Relaxed structures: VCr2GaO6

In VCr2GaO6, every Cr atom was replaced by Mn, Fe or Co. Each began in the structure of VCr2GaO6, and the atoms and the lattice relaxed within its symmetry.

VCr2GaO6 (R3), spin-polarized, not the ground state, relaxed in PBEsol (VASP):
{"group": "R3", "cell": {"a": 4.996, "c": 13.495}, "sites": [["Cr", "3a", 0, 0, 0.2928], ["Cr", "3a", 0, 0, 0.7965], ["Ga", "3a", 0, 0, 0.0009], ["O", "9b", 0.0006, 0.6958, 0.8936], ["O", "9b", 0.0032, 0.3059, 0.3933], ["V", "3a", 0, 0, 0.4945]]}

VMn2GaO6 (R3), spin-polarized, unstable to distortion according to a learned potential, relaxed in PBEsol (VASP):
{"group": "R3", "cell": {"a": 5.045, "c": 13.589}, "sites": [["Ga", "3a", 0, 0, 0.9977], ["Mn", "3a", 0, 0, 0.2067], ["Mn", "3a", 0, 0, 0.71], ["O", "9b", 0.0085, 0.3051, 0.6055], ["O", "9b", 0.0169, 0.6484, 0.7735], ["V", "3a", 0, 0, 0.5032]]}
